Relaxed structures: MgCd2Hg2S5

Films of MgCd2Hg2S5 with (100) faces were cut to different thicknesses. Each has the bulk's composition, and bare surfaces. Indices refer to the conventional cell of the ordered crystal (Imm2). On the tetragonal axes of the simpler crystal in which Mg and Cd aren't told apart, (100) is of the type {100}. The in-plane lattice was held at the bulk's, and all atoms relaxed.

The (100) surface of MgCd2Hg2S5 (Imm2), 4.1 Å film, relaxed in r2SCAN:
20
Lattice="4.149 0 0 0 29.1313 0 0 0 15.0606" pbc="T T F"
S 0 4.221 5.598
S 0 9.914 6.234
S 0 27.355 6.342
Mg 2.075 3.339 6.396
S 0 21.349 6.563
S 0 16.184 7.043
Hg 2.075 8.803 7.061
Cd 2.075 26.377 7.255
Cd 0 0.431 7.415
Hg 0 5.835 7.464
Cd 2.075 14.997 7.646
Hg 2.075 20.4 7.596
Cd 0 11.811 7.806
S 2.075 1.618 8.018
Hg 0 23.369 7.999
S 2.075 6.784 8.498
S 2.075 12.789 8.719
Mg 0 17.905 8.665
S 2.075 24.48 8.827
S 2.075 18.786 9.463

The (100) surface of MgCd2Hg2S5 (Imm2), 4.1 Å film, relaxed in PBEsol:
20
Lattice="4.1224 0 0 0 28.8383 0 0 0 15.0606" pbc="T T F"
S 0 4.06 5.676
S 0 9.873 6.322
S 0 27.179 6.3
Mg 2.061 3.232 6.565
S 0 21.12 6.594
S 0 15.986 6.807
Hg 2.061 8.752 7.108
Cd 2.061 26.182 7.184
Hg 0 5.742 7.459
Cd 2.061 14.856 7.506
Cd 0 0.437 7.555
Hg 2.061 20.161 7.602
Cd 0 11.762 7.877
Hg 0 23.171 7.953
S 2.061 1.567 8.253
S 2.061 6.701 8.467
Mg 0 17.651 8.496
S 2.061 24.292 8.738
S 2.061 12.76 8.76
S 2.061 18.479 9.384

The (100) surface of MgCd2Hg2S5 (Imm2), 6.2 Å film, relaxed in r2SCAN:
30
Lattice="4.149 0 0 0 29.1313 0 0 0 17.1213" pbc="T T F"
S 0 4.159 6.287
S 0 21.851 6.318
S 0 10.087 6.36
S 0 27.78 6.366
S 0 16.066 6.473
Mg 2.075 3.106 6.769
Hg 2.075 8.854 6.91
Cd 2.075 14.819 6.905
Hg 2.075 20.626 6.881
Cd 2.075 26.553 6.863
S 2.075 1.472 8.561
Hg 0 5.327 8.561
S 2.075 6.931 8.561
Cd 0 11.396 8.561
S 2.075 12.914 8.561
Mg 0 17.354 8.561
S 2.075 18.72 8.561
Hg 0 23.11 8.561
S 2.075 24.694 8.561
Cd 0 29.098 8.561
Hg 2.075 8.854 10.211
Cd 2.075 14.819 10.216
Hg 2.075 20.626 10.24
Cd 2.075 26.553 10.258
Mg 2.075 3.106 10.352
S 0 16.066 10.649
S 0 4.159 10.834
S 0 10.087 10.761
S 0 21.851 10.803
S 0 27.78 10.755

The (100) surface of MgCd2Hg2S5 (Imm2), 6.2 Å film, relaxed in PBEsol:
30
Lattice="4.1224 0 0 0 28.8383 0 0 0 17.1213" pbc="T T F"
S 0 4.154 6.288
S 0 21.639 6.33
S 0 9.986 6.371
S 0 27.496 6.369
S 0 15.894 6.459
Mg 2.061 3.085 6.795
Hg 2.061 8.769 6.935
Cd 2.061 14.67 6.934
Hg 2.061 20.431 6.904
Cd 2.061 26.289 6.892
S 2.061 1.426 8.561
Hg 0 5.269 8.561
S 2.061 6.853 8.561
Cd 0 11.271 8.561
S 2.061 12.77 8.561
Mg 0 17.16 8.561
S 2.061 18.536 8.561
Hg 0 22.877 8.561
S 2.061 24.433 8.561
Cd 0 28.78 8.561
Hg 2.061 8.769 10.187
Cd 2.061 14.67 10.188
Hg 2.061 20.431 10.217
Cd 2.061 26.289 10.229
Mg 2.061 3.085 10.326
S 0 15.894 10.662
S 0 4.154 10.834
S 0 9.986 10.751
S 0 21.639 10.791
S 0 27.496 10.752

The (100) surface of MgCd2Hg2S5 (Imm2), 6.2 Å film, relaxed in HSE06:
30
Lattice="4.1502 0 0 0 29.1337 0 0 0 17.1213" pbc="T T F"
S 0 4.166 6.315
S 0 21.832 6.341
S 0 10.087 6.37
S 0 27.763 6.373
S 0 16.067 6.47
Mg 2.075 3.109 6.78
Cd 2.075 26.533 6.838
Hg 2.075 8.859 6.885
Cd 2.075 14.819 6.879
Hg 2.075 20.61 6.866
S 2.075 1.465 8.561
Hg 0 5.382 8.561
S 2.075 6.964 8.561
Cd 0 11.421 8.561
S 2.075 12.936 8.561
Mg 0 17.354 8.561
S 2.075 18.725 8.561
Hg 0 23.131 8.561
S 2.075 24.692 8.561
Cd 0 29.098 8.561
Hg 2.075 8.859 10.237
Cd 2.075 14.819 10.243
Mg 2.075 3.109 10.341
Hg 2.075 20.61 10.256
Cd 2.075 26.533 10.284
S 0 16.067 10.651
S 0 27.763 10.748
S 0 4.166 10.806
S 0 10.087 10.751
S 0 21.832 10.78

The (100) surface of MgCd2Hg2S5 (Imm2), 8.2 Å film, relaxed in r2SCAN:
40
Lattice="4.149 0 0 0 29.1313 0 0 0 19.1819" pbc="T T F"
S 0 4.066 6.298
S 0 10.111 6.261
S 0 21.722 6.262
S 0 16.099 6.354
S 0 27.722 6.401
Cd 2.075 14.929 6.938
Mg 2.075 3.119 7.01
Hg 2.075 8.973 7.025
Hg 2.075 20.558 7.055
Cd 2.075 26.566 7.067
Hg 0 5.7 8.174
Hg 0 23.243 8.221
Cd 0 11.574 8.297
Mg 0 17.427 8.378
Cd 0 29.11 8.498
S 2.075 13.025 8.566
S 2.075 1.445 8.737
S 2.075 7.106 8.678
S 2.075 18.703 8.679
S 2.075 24.679 8.7
S 0 16.011 10.445
S 0 4.137 10.503
S 0 10.114 10.482
S 0 21.671 10.504
S 0 27.591 10.616
Cd 2.075 14.545 10.684
Mg 2.075 2.861 10.804
Cd 2.075 26.14 10.885
Hg 2.075 8.677 10.961
Hg 2.075 20.265 11.008
Hg 0 5.993 12.126
Cd 0 12.001 12.115
Cd 0 0.363 12.243
Mg 0 17.685 12.172
Hg 0 23.539 12.157
S 2.075 1.533 12.828
S 2.075 13.157 12.781
S 2.075 7.157 12.92
S 2.075 18.631 12.884
S 2.075 24.676 12.921

The (100) surface of MgCd2Hg2S5 (Imm2), 8.2 Å film, relaxed in PBEsol:
40
Lattice="4.1224 0 0 0 28.8383 0 0 0 19.1819" pbc="T T F"
S 0 4.068 6.297
S 0 10.027 6.279
S 0 15.917 6.348
S 0 21.514 6.295
S 0 27.435 6.41
Mg 2.061 3.117 7.045
Hg 2.061 8.902 7.03
Cd 2.061 14.773 6.978
Hg 2.061 20.37 7.068
Cd 2.061 26.296 7.092
Hg 0 5.624 8.221
Cd 0 11.45 8.325
Hg 0 22.979 8.293
Mg 0 17.237 8.376
Cd 0 28.806 8.495
S 2.061 12.885 8.586
S 2.061 1.413 8.743
S 2.061 7.042 8.668
S 2.061 18.527 8.694
S 2.061 24.42 8.704
S 0 15.832 10.439
S 0 4.108 10.487
S 0 10.001 10.478
S 0 21.461 10.514
S 0 27.304 10.596
Cd 2.061 14.387 10.687
Mg 2.061 2.818 10.806
Hg 2.061 8.56 10.889
Cd 2.061 25.869 10.856
Hg 2.061 20.043 10.961
Hg 0 5.951 12.114
Cd 0 11.877 12.09
Mg 0 17.537 12.137
Cd 0 0.354 12.204
Hg 0 23.321 12.152
S 2.061 1.498 12.834
S 2.061 13.016 12.772
S 2.061 7.094 12.887
S 2.061 18.487 12.885
S 2.061 24.446 12.903

The (100) surface of MgCd2Hg2S5 (Imm2), 8.2 Å film, relaxed in HSE06:
40
Lattice="4.1502 0 0 0 29.1337 0 0 0 19.1819" pbc="T T F"
S 0 4.078 6.325
S 0 10.112 6.274
S 0 21.733 6.291
S 0 16.101 6.35
S 0 27.723 6.405
Cd 2.075 14.922 6.907
Mg 2.075 3.118 7.008
Hg 2.075 8.965 6.978
Hg 2.075 20.558 7.02
Cd 2.075 26.549 7.022
Hg 0 5.691 8.217
Cd 0 11.58 8.313
Hg 0 23.235 8.269
Mg 0 17.427 8.376
Cd 0 29.115 8.5
S 2.075 7.114 8.647
S 2.075 13.036 8.554
S 2.075 1.447 8.734
S 2.075 18.715 8.656
S 2.075 24.684 8.68
S 0 16.014 10.447
S 0 4.148 10.526
S 0 10.117 10.502
S 0 21.681 10.535
S 0 27.603 10.628
Cd 2.075 14.548 10.682
Mg 2.075 2.86 10.806
Hg 2.075 8.669 10.913
Cd 2.075 26.147 10.869
Hg 2.075 20.258 10.965
Hg 0 5.992 12.162
Cd 0 11.983 12.159
Mg 0 17.684 12.174
Hg 0 23.532 12.204
Cd 0 0.355 12.275
S 2.075 1.534 12.832
S 2.075 13.156 12.777
S 2.075 7.166 12.891
S 2.075 18.645 12.857
S 2.075 24.679 12.908
